Relaxed structures: Zr2CuP

One point defect at a time was put into Zr2CuP: P vacancy; Zr-on-Cu antisite; Zr vacancy (next to 4 Cu and 3 P). The perfect cell has 28 atoms. Its lattice was held, and the atoms relaxed.

Zr2CuP (Amm2), relaxed in PBEsol:
{"group": "Amm2", "cell": {"a": 3.645, "b": 3.686, "c": 9.905}, "sites": [["Cu", "2a", 0, 0, 0.7199], ["P", "2b", 0.5, 0, 0.5742], ["Zr", "2a", 0, 0, 0.0001], ["Zr", "2b", 0.5, 0, 0.297]]}

Zr2CuP (Amm2), relaxed in r2SCAN+D3(BJ)-ATM:
{"group": "Amm2", "cell": {"a": 3.656, "b": 3.711, "c": 9.975}, "sites": [["Cu", "2a", 0, 0, 0.7197], ["P", "2b", 0.5, 0, 0.5745], ["Zr", "2a", 0, 0, 0.9998], ["Zr", "2b", 0.5, 0, 0.2973]]}

A neutral P vacancy in Zr2CuP (Amm2), 28-atom cell, relaxed in r2SCAN:
27
Lattice="3.6685 7.4508 0 -3.6685 5.5881 -5.0027 -3.6685 5.5881 5.0027" pbc="T T T"
Zr -1.828 7.468 -3.014
Zr -1.826 11.19 -2.988
Cu -3.591 5.596 -2.151
Cu -0.078 5.58 -2.151
Cu -3.656 9.333 -2.197
Cu 0 9.313 -2.188
P -5.508 9.313 -0.762
P -1.837 9.271 -0.729
P 1.837 9.356 -0.729
P -1.831 13.039 -0.732
Zr -0.001 0.002 0
Zr 0.054 3.714 -0.004
Zr -3.723 7.462 -0.004
Zr 0.06 7.465 -0.008
Zr -3.668 11.174 0
Zr -0.06 11.162 -0.008
Zr -3.668 14.902 0.009
Zr -1.834 5.588 2.042
Zr -5.509 9.296 1.988
Zr -1.846 9.301 2.021
Zr 1.846 9.326 2.021
Zr -1.842 13.025 2.015
Cu -3.681 7.431 2.806
Cu 0.012 7.462 2.803
Cu -0.012 11.165 2.803
P -1.829 7.451 4.241
P -1.838 11.176 4.27

A neutral P vacancy in Zr2CuP (Amm2), 28-atom cell, relaxed in PBEsol:
27
Lattice="3.6453 7.3727 0 -3.6453 5.5295 -4.9523 -3.6453 5.5295 4.9523" pbc="T T T"
Zr -1.818 7.403 -2.987
Zr -1.808 11.081 -2.953
Cu -3.635 9.241 -2.18
Cu 0 9.216 -2.167
Cu -3.542 5.535 -2.115
Cu -0.103 5.524 -2.115
P -5.476 9.22 -0.755
P -1.83 9.175 -0.714
P 1.83 9.257 -0.714
P -1.82 12.902 -0.722
Zr 0.001 0.002 -0.001
Zr 0.061 3.67 -0.006
Zr -3.706 7.389 -0.006
Zr 0.065 7.391 -0.011
Zr -0.065 11.04 -0.011
Zr -3.646 11.057 -0.001
Zr -3.645 14.745 0.003
Zr -1.823 5.53 2.005
Zr -5.473 9.186 1.965
Zr -1.84 9.213 2.005
Zr 1.84 9.219 2.005
Zr -1.837 12.88 2
Cu -3.656 7.347 2.772
Cu 0.007 7.382 2.768
Cu -0.007 11.05 2.768
P -1.815 7.368 4.197
P -1.826 11.059 4.231

A neutral P vacancy in Zr2CuP (Amm2), 28-atom cell, relaxed in r2SCAN+D3(BJ)-ATM:
27
Lattice="3.6558 7.4218 0 -3.6558 5.5663 -4.9874 -3.6558 5.5663 4.9874" pbc="T T T"
Zr -3.656 5.568 -4.984
Zr -1.822 7.441 -3.006
Zr -1.819 11.149 -2.979
Cu -3.643 9.299 -2.19
Cu 0 9.277 -2.182
Cu -3.57 5.573 -2.14
Cu -0.085 5.559 -2.14
P -5.489 9.277 -0.76
P -1.83 9.238 -0.727
P 1.83 9.317 -0.727
P -1.824 12.988 -0.731
Zr 0.051 3.702 -0.003
Zr -3.706 7.431 -0.003
Zr 0.056 7.434 -0.006
Zr -3.655 11.131 0.003
Zr -0.056 11.121 -0.006
Zr -3.656 14.844 0.01
Zr -1.828 5.566 2.025
Zr -5.489 9.258 1.981
Zr -1.842 9.266 2.014
Zr 1.842 9.288 2.014
Zr -1.837 12.972 2.008
Cu -3.668 7.4 2.797
Cu 0.011 7.434 2.794
Cu -0.011 11.121 2.794
P -1.823 7.422 4.227
P -1.831 11.133 4.257

A neutral Zr-on-Cu antisite in Zr2CuP (Amm2), 28-atom cell, relaxed in r2SCAN:
28
Lattice="3.6685 7.4508 0 -3.6685 5.5881 -5.0027 -3.6685 5.5881 5.0027" pbc="T T T"
Zr -1.705 7.53 -2.975
Zr -1.964 11.097 -2.975
Zr -3.669 5.588 -2.388
Cu -3.685 9.166 -2.175
Cu 0.017 9.461 -2.175
P -5.521 9.281 -0.763
P 1.853 9.346 -0.763
P -1.834 9.313 -0.728
P -1.735 5.585 -0.647
P -1.934 13.042 -0.647
Zr 0.036 3.701 0.029
Zr -3.656 7.397 0.004
Zr 0.042 7.474 0.019
Zr -3.71 11.153 0.019
Zr -0.012 11.23 0.004
Zr -3.704 14.925 0.029
Zr -5.384 9.261 2.018
Zr -1.834 9.313 2.035
Zr 1.715 9.366 2.018
Zr -1.802 5.565 2.06
Zr -1.866 13.062 2.06
Cu 0.012 7.442 2.822
Cu -3.628 7.457 2.793
Cu -3.681 11.184 2.822
Cu -0.041 11.17 2.793
P -1.817 7.466 4.242
P -1.851 11.161 4.242
Zr -3.669 5.588 4.848

A neutral Zr-on-Cu antisite in Zr2CuP (Amm2), 28-atom cell, relaxed in PBEsol:
28
Lattice="3.6453 7.3727 0 -3.6453 5.5295 -4.9523 -3.6453 5.5295 4.9523" pbc="T T T"
Zr -1.702 7.441 -2.942
Zr -1.943 10.99 -2.942
Zr -3.645 5.53 -2.369
Cu -3.66 9.08 -2.156
Cu 0.014 9.351 -2.156
P -5.486 9.181 -0.752
P 1.84 9.251 -0.752
P -1.823 9.216 -0.72
P -1.721 5.527 -0.64
P -1.924 12.905 -0.64
Zr 0.036 3.662 0.029
Zr -3.636 7.315 0
Zr 0.04 7.4 0.012
Zr -3.685 11.032 0.012
Zr -0.01 11.117 0
Zr -3.681 14.77 0.029
Zr -1.795 5.509 2.042
Zr -5.358 9.172 2
Zr -1.823 9.216 2.014
Zr 1.712 9.26 2
Zr -1.85 12.923 2.042
Cu -3.608 7.382 2.764
Cu 0.007 7.368 2.79
Cu -3.653 11.064 2.79
Cu -0.037 11.05 2.764
P -1.805 7.387 4.203
P -1.841 11.045 4.203
Zr -3.645 5.53 4.806

A neutral Zr-on-Cu antisite in Zr2CuP (Amm2), 28-atom cell, relaxed in r2SCAN+D3(BJ)-ATM:
28
Lattice="3.6558 7.4218 0 -3.6558 5.5663 -4.9874 -3.6558 5.5663 4.9874" pbc="T T T"
Zr -1.699 7.498 -2.966
Zr -1.957 11.056 -2.966
Zr -3.656 5.566 -2.384
Cu -3.672 9.13 -2.169
Cu 0.016 9.424 -2.169
P -5.502 9.244 -0.761
P 1.846 9.31 -0.761
P -1.828 9.277 -0.727
P -1.729 5.563 -0.646
P -1.927 12.991 -0.646
Zr 0.035 3.687 0.031
Zr -3.643 7.367 0.005
Zr 0.041 7.446 0.02
Zr -3.697 11.108 0.02
Zr -0.013 11.187 0.005
Zr -3.691 14.868 0.031
Zr -5.366 9.227 2.011
Zr -1.828 9.277 2.027
Zr 1.71 9.328 2.011
Zr -1.797 5.544 2.053
Zr -1.859 13.011 2.053
Cu -3.616 7.428 2.785
Cu 0.011 7.414 2.813
Cu -3.667 11.14 2.813
Cu -0.04 11.126 2.785
P -1.811 7.437 4.229
P -1.845 11.117 4.229
Zr -3.656 5.566 4.836

A neutral Zr vacancy (next to 4 Cu and 3 P) in Zr2CuP (Amm2), 28-atom cell, relaxed in r2SCAN:
27
Lattice="3.6685 7.4508 0 -3.6685 5.5881 -5.0027 -3.6685 5.5881 5.0027" pbc="T T T"
Zr -0.001 13.035 -4.989
Zr -1.908 7.56 -2.928
Zr -1.773 11.173 -2.946
Cu -3.937 9.568 -2.347
Cu -3.617 5.549 -2.218
Cu 0 9.313 -2.157
P -1.834 5.588 -0.783
P 1.822 5.61 -0.728
P -5.5 9.296 -0.66
P -1.826 9.349 -0.708
P 1.826 9.278 -0.708
P -1.822 13.017 -0.728
P -5.505 13.056 -0.66
Zr -0.01 3.692 -0.051
Zr -3.659 7.485 -0.051
Zr -0.027 7.427 0.032
Zr -3.667 11.18 0.013
Zr 0.027 11.199 0.032
Zr -3.668 14.902 -0.032
Zr -5.429 9.204 2.074
Zr 1.783 9.176 2.073
Zr -1.783 9.45 2.073
Zr -1.895 13.042 2.057
Cu -3.4 7.196 2.656
Cu -0.196 7.256 2.738
Cu 0.196 11.371 2.738
Cu -3.72 11.215 2.784

A neutral Zr vacancy (next to 4 Cu and 3 P) in Zr2CuP (Amm2), 28-atom cell, relaxed in PBEsol:
27
Lattice="3.6453 7.3727 0 -3.6453 5.5295 -4.9523 -3.6453 5.5295 4.9523" pbc="T T T"
Zr -0.004 12.901 -4.93
Zr -1.901 7.481 -2.896
Zr -1.771 11.055 -2.924
Cu -3.903 9.466 -2.312
Cu -3.597 5.484 -2.192
Cu 0 9.216 -2.147
P -1.823 5.53 -0.761
P 1.819 9.178 -0.707
P -1.819 9.253 -0.707
P -1.816 12.876 -0.728
P -5.468 9.204 -0.647
P -5.468 12.915 -0.647
Zr -0.007 3.652 -0.058
Zr -3.638 7.407 -0.058
Zr -0.023 7.355 0.026
Zr -3.641 11.061 0.022
Zr 0.023 11.076 0.026
Zr -3.645 14.745 -0.04
Zr -1.874 12.907 2.028
Zr -5.389 9.108 2.056
Zr 1.771 9.085 2.051
Zr -1.771 9.346 2.051
Cu -3.387 7.123 2.641
Cu -0.19 7.177 2.716
Cu 0.19 11.255 2.716
Cu -3.694 11.105 2.76
P -1.829 11.086 4.224
